Relaxed structures: Co2HfSi2

Biaxial strain was applied to Co2HfSi2 in the (100) plane. Positive strain is tensile. The atoms and the rest of the lattice relaxed, so that the only stress is the imposed one.

Co2HfSi2 (I4/mmm), relaxed in optB88-vdW (VASP):
{"group": "I4/mmm", "cell": {"a": 3.731, "c": 9.595}, "sites": [["Co", "4d", 0, 0.5, 0.25], ["Hf", "2a", 0, 0, 0], ["Si", "4e", 0, 0, 0.3788]]}

Co2HfSi2 (I4/mmm), relaxed in TM (VASP):
{"group": "I4/mmm", "cell": {"a": 3.684, "c": 9.54}, "sites": [["Co", "4d", 0, 0.5, 0.25], ["Hf", "2a", 0, 0, 0], ["Si", "4e", 0, 0, 0.3794]]}

Co2HfSi2 (I4/mmm), -0.75% biaxial strain in the (100) plane, relaxed in r2SCAN (our DFT code):
{"group": "Immm", "cell": {"a": 3.67, "b": 3.72, "c": 9.483}, "sites": [["Co", "4j", 0, 0.5, 0.2511], ["Hf", "2a", 0, 0, 0], ["Si", "4i", 0, 0, 0.3782]]}

Co2HfSi2 (I4/mmm), -0.75% biaxial strain in the (100) plane, relaxed in PBEsol (our DFT code):
{"group": "Immm", "cell": {"a": 3.661, "b": 3.713, "c": 9.463}, "sites": [["Co", "4j", 0, 0.5, 0.2511], ["Hf", "2a", 0, 0, 0], ["Si", "4i", 0, 0, 0.3784]]}

Co2HfSi2 (I4/mmm), -0.75% biaxial strain in the (100) plane, relaxed in optB88-vdW (VASP):
{"group": "Immm", "cell": {"a": 3.702, "b": 3.755, "c": 9.523}, "sites": [["Co", "4j", 0, 0.5, 0.2512], ["Hf", "2a", 0, 0, 0], ["Si", "4i", 0, 0, 0.3787]]}

Co2HfSi2 (I4/mmm), -0.75% biaxial strain in the (100) plane, relaxed in r2SCAN+rVV10 (our DFT code):
{"group": "Immm", "cell": {"a": 3.661, "b": 3.711, "c": 9.466}, "sites": [["Co", "4j", 0, 0.5, 0.2511], ["Hf", "2a", 0, 0, 0], ["Si", "4i", 0, 0, 0.3784]]}

Co2HfSi2 (I4/mmm), -0.75% biaxial strain in the (100) plane, relaxed in TM (VASP):
{"group": "Immm", "cell": {"a": 3.657, "b": 3.708, "c": 9.468}, "sites": [["Co", "4j", 0, 0.5, 0.2512], ["Hf", "2a", 0, 0, 0], ["Si", "4i", 0, 0, 0.3792]]}

Co2HfSi2 (I4/mmm), -0.75% biaxial strain in the (100) plane, relaxed in HSE06 (our DFT code):
{"group": "Immm", "cell": {"a": 3.67, "b": 3.719, "c": 9.42}, "sites": [["Co", "4j", 0, 0.5, 0.251], ["Hf", "2a", 0, 0, 0], ["Si", "4i", 0, 0, 0.3766]]}

Co2HfSi2 (I4/mmm), +0.75% biaxial strain in the (100) plane, relaxed in r2SCAN (our DFT code):
{"group": "Immm", "cell": {"a": 3.677, "b": 3.726, "c": 9.626}, "sites": [["Co", "4j", 0, 0.5, 0.251], ["Hf", "2a", 0, 0, 0], ["Si", "4i", 0, 0, 0.3783]]}

Co2HfSi2 (I4/mmm), +0.75% biaxial strain in the (100) plane, relaxed in PBEsol (our DFT code):
{"group": "Immm", "cell": {"a": 3.665, "b": 3.717, "c": 9.606}, "sites": [["Co", "4j", 0, 0.5, 0.2511], ["Hf", "2a", 0, 0, 0], ["Si", "4i", 0, 0, 0.3786]]}

Co2HfSi2 (I4/mmm), +0.75% biaxial strain in the (100) plane, relaxed in optB88-vdW (VASP):
{"group": "Immm", "cell": {"a": 3.706, "b": 3.758, "c": 9.667}, "sites": [["Co", "4j", 0, 0.5, 0.2512], ["Hf", "2a", 0, 0, 0], ["Si", "4i", 0, 0, 0.3789]]}

Co2HfSi2 (I4/mmm), +0.75% biaxial strain in the (100) plane, relaxed in r2SCAN+rVV10 (our DFT code):
{"group": "Immm", "cell": {"a": 3.667, "b": 3.717, "c": 9.609}, "sites": [["Co", "4j", 0, 0.5, 0.251], ["Hf", "2a", 0, 0, 0], ["Si", "4i", 0, 0, 0.3785]]}

Co2HfSi2 (I4/mmm), +0.75% biaxial strain in the (100) plane, relaxed in TM (VASP):
{"group": "Immm", "cell": {"a": 3.662, "b": 3.712, "c": 9.611}, "sites": [["Co", "4j", 0, 0.5, 0.2511], ["Hf", "2a", 0, 0, 0], ["Si", "4i", 0, 0, 0.3795]]}

Co2HfSi2 (I4/mmm), +0.75% biaxial strain in the (100) plane, relaxed in HSE06 (our DFT code):
{"group": "Immm", "cell": {"a": 3.677, "b": 3.725, "c": 9.562}, "sites": [["Co", "4j", 0, 0.5, 0.251], ["Hf", "2a", 0, 0, 0], ["Si", "4i", 0, 0, 0.3766]]}

Co2HfSi2 (I4/mmm), +1.5% biaxial strain in the (100) plane, relaxed in optB88-vdW (VASP):
{"group": "Immm", "cell": {"a": 3.683, "b": 3.786, "c": 9.739}, "sites": [["Co", "4j", 0, 0.5, 0.2524], ["Hf", "2a", 0, 0, 0], ["Si", "4i", 0, 0, 0.379]]}

Co2HfSi2 (I4/mmm), +1.5% biaxial strain in the (100) plane, relaxed in r2SCAN+rVV10 (our DFT code):
{"group": "Immm", "cell": {"a": 3.646, "b": 3.744, "c": 9.68}, "sites": [["Co", "4j", 0, 0.5, 0.2521], ["Hf", "2a", 0, 0, 0], ["Si", "4i", 0, 0, 0.3785]]}

Co2HfSi2 (I4/mmm), +1.5% biaxial strain in the (100) plane, relaxed in TM (VASP):
{"group": "Immm", "cell": {"a": 3.639, "b": 3.74, "c": 9.682}, "sites": [["Co", "4j", 0, 0.5, 0.2523], ["Hf", "2a", 0, 0, 0], ["Si", "4i", 0, 0, 0.3795]]}

Co2HfSi2 (I4/mmm), +1.5% biaxial strain in the (100) plane, other dimensions held, relaxed in r2SCAN (our DFT code):
{"group": "Immm", "cell": {"a": 3.698, "b": 3.754, "c": 9.697}, "sites": [["Co", "4j", 0, 0.5, 0.2512], ["Hf", "2a", 0, 0, 0], ["Si", "4i", 0, 0, 0.378]]}

Co2HfSi2 (I4/mmm), +1.5% biaxial strain in the (100) plane, other dimensions held, relaxed in PBEsol (our DFT code):
{"group": "Immm", "cell": {"a": 3.689, "b": 3.744, "c": 9.677}, "sites": [["Co", "4j", 0, 0.5, 0.2512], ["Hf", "2a", 0, 0, 0], ["Si", "4i", 0, 0, 0.3783]]}

Co2HfSi2 (I4/mmm), +1.5% biaxial strain in the (100) plane, other dimensions held, relaxed in optB88-vdW (VASP):
{"group": "Immm", "cell": {"a": 3.73, "b": 3.786, "c": 9.739}, "sites": [["Co", "4j", 0, 0.5, 0.2513], ["Hf", "2a", 0, 0, 0], ["Si", "4i", 0, 0, 0.3786]]}

Co2HfSi2 (I4/mmm), +1.5% biaxial strain in the (100) plane, other dimensions held, relaxed in r2SCAN+rVV10 (our DFT code):
{"group": "Immm", "cell": {"a": 3.689, "b": 3.744, "c": 9.68}, "sites": [["Co", "4j", 0, 0.5, 0.2512], ["Hf", "2a", 0, 0, 0], ["Si", "4i", 0, 0, 0.3782]]}

Co2HfSi2 (I4/mmm), +1.5% biaxial strain in the (100) plane, other dimensions held, relaxed in TM (VASP):
{"group": "Immm", "cell": {"a": 3.685, "b": 3.74, "c": 9.682}, "sites": [["Co", "4j", 0, 0.5, 0.2512], ["Hf", "2a", 0, 0, 0], ["Si", "4i", 0, 0, 0.3792]]}

Co2HfSi2 (I4/mmm), +1.5% biaxial strain in the (100) plane, other dimensions held, relaxed in HSE06 (our DFT code):
{"group": "Immm", "cell": {"a": 3.698, "b": 3.753, "c": 9.634}, "sites": [["Co", "4j", 0, 0.5, 0.2511], ["Hf", "2a", 0, 0, 0], ["Si", "4i", 0, 0, 0.3763]]}
